Relaxed structures: Ga2TeSe

Biaxial strain was applied to Ga2TeSe in the (0001) plane. Positive strain is tensile. The atoms and the rest of the lattice relaxed, so that the only stress is the imposed one.

Ga2TeSe (P-6m2), -1% biaxial strain in the (0001) plane, relaxed in PBE+D3(BJ) (GPAW):
{"group": "P-6m2", "cell": {"a": 3.895, "c": 16.376}, "sites": [["Ga", "2g", 0, 0, 0.4256], ["Ga", "2i", "2/3", "1/3", 0.075], ["Se", "2g", 0, 0, 0.144], ["Te", "2i", "2/3", "1/3", 0.3422]]}

Ga2TeSe (P-6m2), -2% biaxial strain in the (0001) plane, relaxed in PBE+D3(BJ) (GPAW):
{"group": "P-6m2", "cell": {"a": 3.856, "c": 16.465}, "sites": [["Ga", "2g", 0, 0, 0.4261], ["Ga", "2i", "2/3", "1/3", 0.0745], ["Se", "2g", 0, 0, 0.1443], ["Te", "2i", "2/3", "1/3", 0.3419]]}

Ga2TeSe (P-6m2), -3% biaxial strain in the (0001) plane, relaxed in PBE+D3(BJ) (GPAW):
{"group": "P-6m2", "cell": {"a": 3.817, "c": 16.552}, "sites": [["Ga", "2g", 0, 0, 0.4265], ["Ga", "2i", "2/3", "1/3", 0.0741], ["Se", "2g", 0, 0, 0.1447], ["Te", "2i", "2/3", "1/3", 0.3417]]}

Ga2TeSe (P-6m2), -3% biaxial strain in the (0001) plane, other dimensions held, relaxed in PBE+D3(BJ) (GPAW):
{"group": "P-6m2", "cell": {"a": 3.817, "c": 16.282}, "sites": [["Ga", "2g", 0, 0, 0.4256], ["Ga", "2i", "2/3", "1/3", 0.0751], ["Se", "2g", 0, 0, 0.1465], ["Te", "2i", "2/3", "1/3", 0.3397]]}
